Relaxed structures: BeTe

In BeTe, every Te atom was replaced by S or Se. Each began in the structure of BeTe, and the atoms and the lattice relaxed within its symmetry.

BeS (P63mc), relaxed in PBE (GPAW):
{"group": "P6_3mc", "cell": {"a": 3.446, "c": 5.678}, "sites": [["Be", "2b", "1/3", "2/3", 0.0004], ["S", "2b", "1/3", "2/3", 0.3746]]}
